Relaxed structures: CaNiAgGe

Films of CaNiAgGe with (100) faces were cut to different thicknesses. Each has the bulk's composition, and bare surfaces. Indices refer to the conventional cell of the ordered crystal (P4/nmm). The in-plane lattice was held at the bulk's, and all atoms relaxed.

The (100) surface of CaNiAgGe (P4/nmm), 3.9 Å film, relaxed in r2SCAN:
8
Lattice="3.9671 0 0 0 10.0245 0 0 0 14.9698" pbc="T T F"
Ge 1.984 9.252 6.053
Ca 1.984 2.347 6.642
Ag 0 4.641 6.622
Ni 0 9.937 6.768
Ni 1.984 0.088 8.202
Ag 1.984 5.384 8.348
Ca 0 7.677 8.328
Ge 0 0.772 8.917

The (100) surface of CaNiAgGe (P4/nmm), 3.9 Å film, relaxed in PBEsol:
8
Lattice="3.9368 0 0 0 9.859 0 0 0 14.9698" pbc="T T F"
Ge 1.968 8.972 6.079
Ca 1.968 2.301 6.629
Ag 0 4.597 6.627
Ni 0 9.808 6.75
Ni 1.968 0.051 8.219
Ag 1.968 5.262 8.342
Ca 0 7.558 8.341
Ge 0 0.887 8.891

The (100) surface of CaNiAgGe (P4/nmm), 5.9 Å film, relaxed in r2SCAN:
12
Lattice="3.9671 0 0 0 10.0245 0 0 0 16.9395" pbc="T T F"
Ca 1.984 2.029 5.907
Ag 0 4.343 6.539
Ge 1.984 9.101 7.033
Ni 0 0.187 7.215
Ni 1.984 1.045 8.47
Ge 0 2.228 8.47
Ag 1.984 4.537 8.47
Ca 0 7.198 8.47
Ni 0 0.187 9.725
Ge 1.984 9.101 9.907
Ag 0 4.343 10.401
Ca 1.984 2.029 11.032

The (100) surface of CaNiAgGe (P4/nmm), 5.9 Å film, relaxed in PBEsol:
12
Lattice="3.9368 0 0 0 9.859 0 0 0 16.9395" pbc="T T F"
Ca 1.968 1.999 5.912
Ag 0 4.319 6.529
Ge 1.968 8.928 7.055
Ni 0 0.211 7.22
Ni 1.968 1.066 8.47
Ge 0 2.26 8.47
Ag 1.968 4.282 8.47
Ca 0 7.039 8.47
Ni 0 0.211 9.72
Ge 1.968 8.928 9.884
Ag 0 4.319 10.411
Ca 1.968 1.999 11.028

The (100) surface of CaNiAgGe (P4/nmm), 7.9 Å film, relaxed in r2SCAN:
16
Lattice="3.9671 0 0 0 10.0245 0 0 0 18.9093" pbc="T T F"
Ca 1.984 1.971 6.486
Ag 0 4.177 6.717
Ge 1.984 9.081 7.052
Ni 0 0.102 7.523
Ca 0 7.027 7.693
Ag 1.984 4.659 8.534
Ni 1.984 0.608 8.969
Ge 0 1.825 9.179
Ge 1.984 8.199 9.73
Ni 0 9.416 9.94
Ag 0 5.365 10.375
Ca 1.984 2.997 11.216
Ni 1.984 9.923 11.386
Ge 0 0.944 11.858
Ag 1.984 5.848 12.193
Ca 0 8.054 12.423

The (100) surface of CaNiAgGe (P4/nmm), 7.9 Å film, relaxed in PBEsol:
16
Lattice="3.9368 0 0 0 9.859 0 0 0 18.9093" pbc="T T F"
Ca 1.968 1.829 6.396
Ag 0 3.96 6.802
Ge 1.968 8.857 7.176
Ni 0 0.093 7.554
Ca 0 6.818 7.674
Ag 1.968 4.46 8.581
Ni 1.968 0.641 8.989
Ge 0 1.92 9.088
Ge 1.968 7.939 9.821
Ni 0 9.218 9.92
Ag 0 5.399 10.328
Ca 1.968 3.041 11.235
Ni 1.968 9.766 11.355
Ge 0 1.002 11.734
Ag 1.968 5.899 12.107
Ca 0 8.03 12.513
